Relaxed structures: WMoS4

In WMoS4, every Mo atom was replaced by Zr, Sn or Hf. Each began in the structure of WMoS4, and the atoms and the lattice relaxed within its symmetry.

WZrS4 (P-3m1), relaxed in PBE+D3(BJ):
{"group": "P-3m1", "cell": {"a": 3.332, "c": 24.189}, "sites": [["S", "2d", "1/3", "2/3", 0.3144], ["S", "2d", "1/3", "2/3", 0.4395], ["S", "2d", "1/3", "2/3", 0.8052], ["S", "2d", "1/3", "2/3", 0.9402], ["W", "2d", "1/3", "2/3", 0.623], ["Zr", "2d", "1/3", "2/3", 0.127]]}

WHfS4 (P-3m1), relaxed in r2SCAN+D3(BJ):
{"group": "P-3m1", "cell": {"a": 3.338, "c": 24.733}, "sites": [["Hf", "2d", "1/3", "2/3", 0.1273], ["S", "2d", "1/3", "2/3", 0.3163], ["S", "2d", "1/3", "2/3", 0.4381], ["S", "2d", "1/3", "2/3", 0.8078], ["S", "2d", "1/3", "2/3", 0.9373], ["W", "2d", "1/3", "2/3", 0.6228]]}

WHfS4 (P-3m1), held on the lattice of WMoS4, relaxed in r2SCAN+D3(BJ):
{"group": "P-3m1", "cell": {"a": 3.168, "c": 24.755}, "sites": [["Hf", "2d", "1/3", "2/3", 0.1269], ["S", "2d", "1/3", "2/3", 0.314], ["S", "2d", "1/3", "2/3", 0.4399], ["S", "2d", "1/3", "2/3", 0.8064], ["S", "2d", "1/3", "2/3", 0.9396], ["W", "2d", "1/3", "2/3", 0.623]]}
